Crystal record: AuAlO2 (P3m1)

This crystal was built from CuAlO2 (P3m1; itself made from ZnO by substitution) by replacing Cu by Au.

How was it computed?
The geometry is from PBEsol (VASP, 520 eV cutoff) under symmetry constraints. Values from the machine-learned potential MACE-MPA-0 follow a separate relaxation.

Computing times, on virtual CPUs of a shared server
Method | k-points | One run
PBEsol (VASP) | 13×13×6 | 54 s on 1 CPU
MS2 (VASP) | 13×13×6 | 6.4 min on 1 CPU
MACE-MPA-0 | n/a | under 1 s on 1 CPU
One run is the wall time to compute the 4-atom cell from scratch, at fixed geometry with those k-points, plus any analysis of its bands, orbitals and charges, which differs between methods.

The cell's proportions changed by 25% as it relaxed. A machine-learned potential finds that this structure, once disturbed, distorts and gains at least 373 meV per atom. Relaxed with PBEsol (GPAW) in place of PBEsol (VASP), this cell has proportions that differ by 3%, so its geometry is uncertain. The density of states is a broadened average over interpolated bands, and can be 20% or more from the value at the Fermi level itself. The orbitals' densities at the program's own Fermi level add up to more than the PBEsol density of states. Two such values in three are over 10% too low, and some by half. The Fermi velocity is from interpolated bands, which at times puts it 10 to 20% too low.

Where are the atoms?
The crystal is trigonal (P3m1). Its primitive cell in POSCAR format:
AuAlO2
1.0
2.9792 0 0
-1.4896 2.5801 0
0 0 6.6529
O Al Au
2 1 1
Direct
0 0 0.9374
0.6667 0.3333 0.2818
0.6667 0.3333 0.0255
0 0 0.516

What does the calculation predict?
Property | PBEsol | MACE-MPA-0
Formation energy (eV/atom) | −1.364 | −1.533
Volume per atom (Å³) | 12.78 | 13.62
Density of states at E_F (states/eV per atom) | 0.50 | n/a
Mean Fermi velocity (10⁵ m/s) | 1.5 | n/a

It has no band gap in PBEsol, and the states at the Fermi level are mainly O p and Au d. In GPAW, PBEsol gives a density of states at E_F of 0.41 states/eV per atom.

What is known of its stability?
At 0 K, MACE-MPA-0 finds it unstable, with imaginary vibration at the zone centre (down to 35i cm⁻¹).